Relaxed structures: Zr3GeO8

In Zr3GeO8, one O atom in 16 (4-fold site) was replaced by C or Si. All runs used one cell of 24 atoms, in which the atoms and the lattice relaxed.

C substituting for O (4-fold site) in Zr3GeO8 (I-42m), 1 in 16, spin-polarized, relaxed in HSE06:
24
Lattice="-2.4967 -2.5075 -5.239 -2.5075 -2.4967 5.239 -5.0714 5.0714 0.0098" pbc="T T T"
Zr -2.5 -2.505 -5.223
O -6.578 1.573 -3.55
O -3.502 -1.503 -3.548
Zr -4.979 -2.53 -2.608
Zr -2.475 -0.025 -2.608
O -6.014 -0.988 -1.709
O -4.016 1.01 -1.709
O -9.05 1.02 -1.645
O -6.024 4.046 -1.645
O -3.621 -1.383 -0.931
C -6.524 1.52 -0.867
Zr -4.997 -0.007 -0.03
Ge -2.589 -2.415 0.07
O -6.479 -1.394 0.903
O -3.611 1.475 0.903
O -3.669 -3.499 0.982
O -1.505 -1.335 0.982
O -6.052 1.048 1.62
O -4.051 -0.953 1.697
Zr -7.502 0.025 2.604
Zr -5.03 2.498 2.604
O -3.934 -1.07 4.325
O -6.102 1.098 4.281
Ge -5.03 0.026 5.213

C substituting for O (4-fold site) in Zr3GeO8 (I-42m), 1 in 16, spin-polarized, relaxed in PBEsol:
24
Lattice="-2.48 -2.5243 -5.222 -2.5243 -2.48 5.222 -5.0654 5.0654 0.0421" pbc="T T T"
Zr -2.482 -2.522 -5.204
O -3.486 -1.518 -3.54
O -6.547 1.542 -3.529
Zr -4.981 -2.52 -2.595
Zr -2.484 -0.023 -2.595
O -6.018 -0.996 -1.675
O -4.008 1.014 -1.675
O -9.038 1.02 -1.596
O -6.024 4.034 -1.596
O -3.623 -1.381 -0.936
C -6.515 1.51 -0.867
Zr -4.997 -0.007 -0.015
Ge -2.577 -2.428 0.063
O -6.459 -1.404 0.936
O -3.6 1.455 0.936
O -3.664 -3.515 0.996
O -1.489 -1.34 0.996
O -6.053 1.049 1.625
O -4.047 -0.957 1.691
Zr -7.523 0.047 2.621
Zr -5.051 2.519 2.621
O -3.942 -1.062 4.305
O -6.122 1.118 4.282
Ge -5.039 0.034 5.215

C substituting for O (4-fold site) in Zr3GeO8 (I-42m), 1 in 16, spin-polarized, relaxed in r2SCAN:
24
Lattice="-2.4951 -2.5267 -5.2583 -2.5267 -2.4951 5.2583 -5.0829 5.0829 0.0299" pbc="T T T"
Zr -2.498 -2.524 -5.242
O -3.499 -1.523 -3.555
O -6.584 1.562 -3.55
Zr -4.998 -2.535 -2.617
Zr -2.487 -0.024 -2.617
O -6.032 -0.994 -1.708
O -4.028 1.01 -1.708
O -9.078 1.016 -1.632
O -6.038 4.056 -1.632
O -3.631 -1.391 -0.927
C -6.541 1.52 -0.856
Zr -5.012 -0.01 -0.022
Ge -2.592 -2.43 0.066
O -6.492 -1.41 0.916
O -3.611 1.47 0.916
O -3.675 -3.514 0.987
O -1.508 -1.347 0.987
O -6.066 1.044 1.644
O -4.067 -0.955 1.71
Zr -7.538 0.038 2.628
Zr -5.06 2.516 2.628
O -3.958 -1.064 4.348
O -6.129 1.107 4.316
Ge -5.052 0.03 5.245

Si substituting for O (4-fold site) in Zr3GeO8 (I-42m), 1 in 16, relaxed in HSE06:
24
Lattice="-2.2729 -2.8049 -5.1541 -2.8049 -2.2729 5.1541 -5.3751 5.3751 0.5123" pbc="T T T"
Zr -2.381 -2.697 -4.998
O -3.371 -1.707 -3.373
O -6.702 1.624 -2.939
Zr -5.026 -2.532 -2.494
Zr -2.545 -0.052 -2.494
Zr -7.89 0.177 -2.005
Zr -5.254 2.813 -2.005
O -6.153 -0.933 -1.695
O -4.144 1.075 -1.695
O -4.057 -4.162 -1.464
O -0.915 -1.021 -1.464
O -3.734 -1.343 -0.956
Zr -5.077 -0.001 -0.076
Si -6.808 1.73 0.147
Ge -2.91 -2.168 0.389
O -6.385 -1.576 0.888
O -3.501 1.307 0.888
O -3.849 -3.511 1.193
O -1.567 -1.229 1.193
O -4.053 -1.025 1.592
O -6.402 1.324 1.815
O -4.284 -0.794 4.194
O -6.45 1.372 4.446
Ge -5.319 0.241 5.218

Si substituting for O (4-fold site) in Zr3GeO8 (I-42m), 1 in 16, relaxed in PBEsol:
24
Lattice="-2.2792 -2.7949 -5.1449 -2.7949 -2.2792 5.1449 -5.3656 5.3656 0.4953" pbc="T T T"
Zr -2.374 -2.7 -4.992
O -3.376 -1.698 -3.386
O -6.682 1.608 -2.955
Zr -5.023 -2.525 -2.485
Zr -2.549 -0.051 -2.485
Zr -7.887 0.174 -2.028
Zr -5.248 2.813 -2.028
O -6.155 -0.934 -1.693
O -4.14 1.081 -1.693
O -4.049 -4.151 -1.462
O -0.923 -1.025 -1.462
O -3.735 -1.339 -0.977
Zr -5.071 -0.003 -0.068
Si -6.802 1.728 0.115
Ge -2.91 -2.164 0.389
O -6.37 -1.564 0.888
O -3.51 1.296 0.888
O -3.849 -3.526 1.197
O -1.548 -1.225 1.197
O -4.041 -1.033 1.587
O -6.39 1.316 1.802
O -4.266 -0.808 4.173
O -6.456 1.382 4.442
Ge -5.31 0.235 5.204

Si substituting for O (4-fold site) in Zr3GeO8 (I-42m), 1 in 16, relaxed in r2SCAN:
24
Lattice="-2.2854 -2.8071 -5.1711 -2.8071 -2.2854 5.1711 -5.3862 5.3862 0.502" pbc="T T T"
Zr -2.389 -2.703 -5.022
O -3.379 -1.714 -3.38
O -6.71 1.617 -2.977
Zr -5.044 -2.536 -2.501
Zr -2.557 -0.049 -2.501
Zr -7.908 0.178 -2.028
Zr -5.271 2.815 -2.028
O -6.171 -0.934 -1.7
O -4.158 1.078 -1.7
O -4.073 -4.174 -1.478
O -0.919 -1.019 -1.478
O -3.743 -1.35 -0.955
Zr -5.09 -0.003 -0.065
Si -6.824 1.731 0.135
Ge -2.916 -2.176 0.389
O -6.409 -1.579 0.892
O -3.513 1.316 0.892
O -3.861 -3.522 1.189
O -1.571 -1.231 1.189
O -4.062 -1.03 1.603
O -6.407 1.314 1.802
O -4.293 -0.799 4.213
O -6.465 1.372 4.454
Ge -5.333 0.24 5.234
